Zr4Cr2Ti5Mn (Amm2)

Zr4Cr2Ti5Mn was derived from Zr2CrMn3 (P63/mmc) by replacing 83.3% of the Mn by Ti in an ordered pattern.

PBEsol: plane-wave DFT (our DFT code), gave the structure
HSE06: hybrid DFT (our DFT code), relaxed for itself
PET-OMat-S: machine-learned potential, relaxed for itself

Computing times, on virtual CPUs of a shared AMD EPYC server
Method | k-points | One run
PBEsol (our DFT code) | 8×8×4 | 1.8 min on 1 CPU
r2SCAN (VASP) | 8×8×4 | not given
HSE06 (our DFT code) | 8×8×4 | 2 min on 12 CPUs
HISS (our DFT code) | 8×8×4 | 2.5 min on 12 CPUs
PET-OMat-S | n/a | under 1 s on 1 CPU
One run is the wall time to compute the 12-atom cell from scratch, at fixed geometry with those k-points, plus any analysis of its bands, orbitals and charges, which differs between methods.

The properties listed below are for a state with no moment on Cr or Mn. The formation energy's elemental references include antiferromagnetic fcc Mn. HSE06 tends to make a metal's bands too wide and its moments too large, so a GGA is often nearer to measurement. The density of states is a broadened average over interpolated bands, and can be 20% or more from the value at the Fermi level itself. A review of the runs doubts the formation energy from r2SCAN (VASP), as a missing or small moment may come from starting with too little spin, or none.

Formation energy (eV/atom): PBEsol gives 0.017, HSE06 gives 0.401, PET-OMat-S gives 0.024
Volume per atom (Å³): PBEsol gives 16.81, HSE06 gives 17.31, PET-OMat-S gives 17.46
Bulk modulus (GPa): PBEsol gives 129
Density of states within 0.4 eV of E_F (states/eV per atom): PBEsol gives 1.42, HSE06 gives 0.80
Shear modulus (GPa): PBEsol gives 17
Debye temperature from elasticity (K): PBEsol gives 219

It has no band gap in PBEsol. It has none in HSE06 or HISS either.

At 0 K, PBEsol finds no imaginary vibration at the zone centre, though PET-OMat-S finds it unstable against strain.

The crystal is orthorhombic (Amm2). Its primitive cell in POSCAR format:
Zr4Cr2Ti5Mn
1.0
5.4789 -0.0719 0
-2.8017 4.8527 0
0 0 7.6448
Cr Ti Mn Zr
2 5 1 4
Direct
0.0301 0.015 0.0147
0.0301 0.015 0.4853
0.8261 0.6642 0.25
0.1599 0.3318 0.75
0.1599 0.8281 0.75
0.8261 0.162 0.25
0.6678 0.8339 0.75
0.3282 0.1641 0.25
0.3296 0.6648 0.0688
0.6563 0.3282 0.9426
0.6563 0.3282 0.5574
0.3296 0.6648 0.4312